Relaxed structures: InGa2AlAs4

In InGa2AlAs4, one Ga atom in 12 (site 1 of 4) was replaced by Zn, Ru or Hg. All runs used one cell of 48 atoms, in which the atoms and the lattice relaxed.

InGa2AlAs4 (R3m), relaxed in r2SCAN:
{"group": "R3m", "cell": {"a": 4.085, "c": 80.338}, "sites": [["Al", "3a", 0, 0, 0.2518], ["Al", "3a", 0, 0, 0.3731], ["As", "3a", 0, 0, 0.0301], ["As", "3a", 0, 0, 0.156], ["As", "3a", 0, 0, 0.2825], ["As", "3a", 0, 0, 0.4037], ["As", "3a", 0, 0, 0.5349], ["As", "3a", 0, 0, 0.6562], ["As", "3a", 0, 0, 0.7773], ["As", "3a", 0, 0, 0.9088], ["Ga", "3a", 0, 0, 0.6257], ["Ga", "3a", 0, 0, 0.747], ["Ga", "3a", 0, 0, 0.8781], ["Ga", "3a", 0, 0, 0.9994], ["In", "3a", 0, 0, 0.1233], ["In", "3a", 0, 0, 0.5021]]}

InGa2AlAs4 (started in R3m), relaxed in PBEsol (doubtful: it relaxed to a cell whose proportions differ from the given one's by over 8%):
{"group": "Cm", "cell": {"a": 7.063, "b": 4.078, "c": 26.845, "beta": 95.04}, "sites": [["Al", "2a", 0.2519, 0, 0.7555], ["Al", "2a", 0.3731, 0, 0.1192], ["As", "2a", 0.03, 0, 0.0901], ["As", "2a", 0.0349, 0.5, 0.6047], ["As", "2a", 0.1559, 0, 0.4679], ["As", "2a", 0.1562, 0.5, 0.9686], ["As", "2a", 0.2773, 0.5, 0.3321], ["As", "2a", 0.2825, 0, 0.8474], ["As", "2a", 0.4038, 0, 0.2113], ["As", "2a", 0.4088, 0.5, 0.7263], ["Ga", "2a", 0.1257, 0.5, 0.877], ["Ga", "2a", 0.2469, 0.5, 0.2407], ["Ga", "2a", 0.3781, 0.5, 0.6343], ["Ga", "2a", 0.4993, 0.5, 0.9981], ["In", "2a", 0.0022, 0.5, 0.5065], ["In", "2a", 0.1234, 0, 0.3703]]}

Zn substituting for Ga (site 1 of 4) in InGa2AlAs4 (R3m), 1 in 12, relaxed in r2SCAN:
48
Lattice="-0.0009 7.0677 0.0017 6.1203 -3.5346 0.0017 -2.0509 -1.1841 -26.7906" pbc="T T T"
As 2.034 -1.182 -24.393
As -0.006 2.353 -24.378
As 4.074 2.352 -24.391
Al 4.087 -2.353 -23.633
Al 2.019 1.181 -23.632
Al -0.008 4.692 -23.632
As 4.069 -2.363 -21.148
As 2.038 1.171 -21.147
As -0.007 4.714 -21.147
Ga -0.007 -0.001 -20.367
Ga 4.076 -0.006 -20.365
Ga 2.03 3.528 -20.366
As -0.006 -0.001 -17.908
As 4.076 -0.005 -17.906
As 2.032 3.529 -17.907
In 2.033 -1.182 -16.876
In -0.007 2.352 -16.869
In 4.072 2.351 -16.874
As 2.036 -1.181 -14.255
As -0.004 2.354 -14.25
As 4.075 2.353 -14.254
In 4.074 -2.36 -13.205
In 2.035 1.173 -13.205
In -0.007 4.71 -13.205
As 4.076 -2.359 -10.575
As 2.036 1.174 -10.575
As -0.006 4.71 -10.575
Ga -0.005 -0.003 -9.772
Ga 4.075 -0.004 -9.77
Ga 2.034 3.53 -9.774
As -0.005 -0.003 -7.318
As 4.075 -0.004 -7.317
As 2.034 3.53 -7.322
Al 2.034 -1.184 -6.529
Al -0.005 2.353 -6.528
Al 4.072 2.353 -6.527
As 2.036 -1.189 -4.08
As 0.002 2.357 -4.079
As 4.068 2.357 -4.078
Ga 4.084 -2.354 -3.258
Ga 2.035 1.162 -3.258
Ga -0.016 4.715 -3.258
As 4.074 -2.36 -0.824
As 2.041 1.188 -0.825
As 0.008 4.708 -0.825
Ga -0.001 -0.001 -0.092
Ga 4.078 -0.001 -0.09
Zn 2.037 3.532 -0.051

Zn substituting for Ga (site 1 of 4) in InGa2AlAs4 (R3m), 1 in 12, relaxed in PBEsol (doubtful: it relaxed to a cell whose proportions differ from the given one's by over 8%):
48
Lattice="-0.0009 7.0542 0.0012 6.1087 -3.5279 0.0012 -2.0439 -1.1801 -26.7236" pbc="T T T"
As 2.031 -1.179 -24.337
As -0.005 2.349 -24.329
As 4.067 2.348 -24.336
Al 4.08 -2.348 -23.577
Al 2.017 1.18 -23.576
Al -0.006 4.684 -23.576
As 4.063 -2.358 -21.095
As 2.035 1.17 -21.094
As -0.006 4.705 -21.094
Ga -0.006 0 -20.318
Ga 4.069 -0.006 -20.316
Ga 2.027 3.522 -20.317
As -0.005 0 -17.862
As 4.07 -0.005 -17.861
As 2.029 3.523 -17.861
In 2.031 -1.179 -16.832
In -0.006 2.348 -16.824
In 4.066 2.348 -16.83
As 2.033 -1.178 -14.22
As 4.069 2.35 -14.219
As -0.003 2.35 -14.214
In 4.068 -2.355 -13.171
In 2.033 1.172 -13.171
In -0.005 4.703 -13.171
As 4.07 -2.353 -10.551
As 2.034 1.173 -10.551
As -0.004 4.702 -10.551
Ga -0.003 -0.002 -9.752
Ga 4.069 -0.002 -9.751
Ga 2.032 3.525 -9.755
As -0.003 -0.002 -7.302
As 4.069 -0.002 -7.3
As 2.032 3.525 -7.306
Al 2.033 -1.18 -6.511
Al 4.067 2.35 -6.51
Al -0.002 2.35 -6.511
As 2.034 -1.186 -4.062
As 0.005 2.354 -4.061
As 4.062 2.354 -4.061
Ga 4.079 -2.348 -3.248
Ga 2.033 1.161 -3.248
Ga -0.015 4.707 -3.248
As 4.058 -2.36 -0.815
As 2.036 1.193 -0.816
As 0.015 4.694 -0.816
Ga -0.001 -0.001 -0.099
Ga 4.071 -0.001 -0.098
Zn 2.034 3.526 -0.056

Ru substituting for Ga (site 1 of 4) in InGa2AlAs4 (R3m), 1 in 12, spin-polarized, relaxed in r2SCAN:
48
Lattice="-0.0012 7.0817 -0.0007 6.1323 -3.5419 -0.0007 -2.0393 -1.1774 -26.6801" pbc="T T T"
As 0 2.361 -24.363
As 2.046 -1.181 -24.286
As 4.088 2.361 -24.287
Al 4.084 -2.364 -23.535
Al 2.05 1.177 -23.537
Al 0 4.728 -23.537
As 4.097 -2.356 -21.07
As 2.039 1.185 -21.071
As 0.001 4.714 -21.071
Ga 0.002 -0.002 -20.278
Ga 4.087 0.002 -20.279
Ga 2.047 3.543 -20.278
As 0.002 -0.002 -17.837
As 4.087 0.002 -17.837
As 2.048 3.543 -17.837
In 2.046 -1.18 -16.818
In 0.001 2.361 -16.828
In 4.089 2.361 -16.819
As 2.046 -1.178 -14.199
As 0.001 2.361 -14.205
As 4.09 2.361 -14.199
In 4.09 -2.36 -13.177
In 2.044 1.183 -13.177
In 0.002 4.72 -13.177
As 4.09 -2.36 -10.539
As 2.046 1.183 -10.539
As 0.003 4.722 -10.539
Ga 0.002 0.001 -9.748
Ga 4.09 0.001 -9.748
Ga 2.046 3.542 -9.741
As 0.003 0.002 -7.286
As 4.09 0.001 -7.287
As 2.046 3.542 -7.273
Al 2.046 -1.173 -6.504
Al -0.002 2.36 -6.504
Al 4.095 2.358 -6.505
As 2.047 -1.17 -4.045
As -0.004 2.358 -4.044
As 4.098 2.357 -4.045
Ga 4.077 -2.368 -3.25
Ga 2.047 1.198 -3.247
Ga 0.017 4.715 -3.247
As 2.049 1.254 -0.777
As 0.066 4.688 -0.777
As 4.022 4.683 -0.783
Ga -0.001 0.002 -0.062
Ga 4.089 -0.002 -0.062
Ru 2.044 3.541 -0.07

Ru substituting for Ga (site 1 of 4) in InGa2AlAs4 (R3m), 1 in 12, spin-polarized, relaxed in PBEsol (doubtful: it relaxed to a cell whose proportions differ from the given one's by over 8%):
48
Lattice="0.0017 7.07 -0.0009 6.1237 -3.5335 -0.0009 -2.0357 -1.1753 -26.6192" pbc="T T T"
As -0.001 2.356 -24.302
As 2.042 -1.178 -24.237
As 4.084 2.359 -24.238
Al 4.074 -2.361 -23.477
Al 2.052 1.174 -23.48
Al 0.002 4.724 -23.48
As 4.092 -2.35 -21.013
As 2.037 1.184 -21.015
As 0.004 4.707 -21.015
Ga 0.003 -0.001 -20.229
Ga 4.083 0.004 -20.23
Ga 2.048 3.539 -20.229
As 0.003 -0.002 -17.791
As 4.083 0.004 -17.792
As 2.048 3.539 -17.791
In 2.045 -1.176 -16.774
In 0.003 2.358 -16.784
In 4.087 2.359 -16.775
As 2.044 -1.175 -14.164
As 0.002 2.357 -14.172
As 4.088 2.358 -14.164
In 4.085 -2.354 -13.146
In 2.043 1.184 -13.146
In 0.006 4.712 -13.146
As 4.084 -2.355 -10.518
As 2.044 1.182 -10.518
As 0.005 4.713 -10.518
Ga 0.003 0.001 -9.738
Ga 4.085 0.003 -9.739
Ga 2.046 3.537 -9.726
As 0.002 0.001 -7.276
As 4.085 0.002 -7.277
As 2.047 3.538 -7.257
Al 2.044 -1.168 -6.493
Al -0.002 2.355 -6.495
Al 4.094 2.355 -6.494
As 2.044 -1.163 -4.03
As -0.005 2.354 -4.034
As 4.098 2.353 -4.031
Ga 4.069 -2.363 -3.256
Ga 2.045 1.204 -3.248
Ga 0.025 4.704 -3.248
As 2.041 1.288 -0.775
As 0.095 4.658 -0.775
As 4.001 4.666 -0.786
Ga 0 -0.002 -0.07
Ga 4.081 0.002 -0.071
Ru 2.053 3.541 -0.048

Hg substituting for Ga (site 1 of 4) in InGa2AlAs4 (R3m), 1 in 12, relaxed in r2SCAN:
48
Lattice="-0.0013 7.0889 0.0015 6.1385 -3.5456 0.0015 -2.0558 -1.1869 -26.8775" pbc="T T T"
As 2.042 -1.184 -24.457
As 4.087 2.359 -24.456
As -0.003 2.362 -24.297
Al 4.086 -2.367 -23.661
Al 2.043 1.177 -23.658
Al -0.006 4.726 -23.658
As 4.075 -2.374 -21.178
As 2.055 1.171 -21.176
As -0.006 4.739 -21.176
Ga -0.005 0.005 -20.397
Ga 4.094 -0.008 -20.396
Ga 2.033 3.537 -20.397
As -0.005 0.004 -17.939
As 4.093 -0.007 -17.938
As 2.035 3.538 -17.939
In 2.04 -1.185 -16.922
In -0.006 2.36 -16.901
In 4.085 2.359 -16.92
As 2.042 -1.186 -14.298
As -0.003 2.361 -14.283
As 4.086 2.361 -14.296
In 4.086 -2.368 -13.254
In 2.044 1.174 -13.254
In -0.007 4.728 -13.254
As 4.089 -2.366 -10.622
As 2.042 1.176 -10.622
As -0.007 4.725 -10.622
Ga -0.005 -0.003 -9.821
Ga 4.087 -0.004 -9.819
Ga 2.04 3.541 -9.833
As -0.006 -0.003 -7.363
As 4.086 -0.004 -7.362
As 2.039 3.54 -7.382
Al 2.04 -1.193 -6.586
Al -0.001 2.363 -6.584
Al 4.078 2.363 -6.584
As 2.041 -1.206 -4.134
As 0.013 2.371 -4.131
As 4.068 2.37 -4.132
Ga 4.109 -2.354 -3.321
Ga 2.04 1.149 -3.322
Ga -0.032 4.737 -3.322
As 4.191 -2.307 -0.887
As 2.047 1.069 -0.889
As 6.041 1.237 -0.888
Ga -0.002 -0.002 -0.068
Ga 4.089 -0.002 -0.066
Hg 2.041 3.542 -0.05

Hg substituting for Ga (site 1 of 4) in InGa2AlAs4 (R3m), 1 in 12, relaxed in PBEsol (doubtful: it relaxed to a cell whose proportions differ from the given one's by over 8%):
48
Lattice="-0.0011 7.0753 0.0014 6.1269 -3.5386 0.0014 -2.0509 -1.1841 -26.8053" pbc="T T T"
As 2.038 -1.182 -24.398
As 4.079 2.355 -24.397
As -0.003 2.357 -24.239
Al 4.076 -2.364 -23.6
Al 2.042 1.173 -23.598
Al -0.006 4.719 -23.598
As 4.067 -2.369 -21.12
As 2.05 1.168 -21.118
As -0.006 4.729 -21.118
Ga -0.006 0.005 -20.345
Ga 4.086 -0.008 -20.343
Ga 2.028 3.53 -20.345
As -0.005 0.005 -17.89
As 4.086 -0.008 -17.889
As 2.03 3.531 -17.89
In 2.036 -1.183 -16.875
In -0.006 2.355 -16.851
In 4.077 2.354 -16.874
As 2.039 -1.183 -14.261
As 4.079 2.357 -14.259
As -0.002 2.357 -14.243
In 4.078 -2.363 -13.218
In 2.042 1.172 -13.217
In -0.007 4.72 -13.217
As 4.082 -2.36 -10.596
As 2.039 1.174 -10.596
As -0.006 4.717 -10.596
Ga -0.004 -0.002 -9.799
Ga 4.081 -0.003 -9.797
Ga 2.037 3.535 -9.812
As 2.037 3.535 -7.364
As -0.004 -0.002 -7.344
As 4.08 -0.003 -7.343
Al 2.038 -1.19 -6.567
Al 0.001 2.359 -6.565
Al 4.072 2.359 -6.565
As 2.039 -1.203 -4.115
As 0.014 2.367 -4.113
As 4.062 2.366 -4.113
Ga 4.103 -2.349 -3.31
Ga 2.038 1.148 -3.31
Ga -0.029 4.729 -3.31
As 4.172 -2.309 -0.877
As 2.042 1.08 -0.879
As 6.04 1.228 -0.878
Ga -0.002 -0.001 -0.076
Ga 4.082 -0.002 -0.075
Hg 2.039 3.536 -0.048
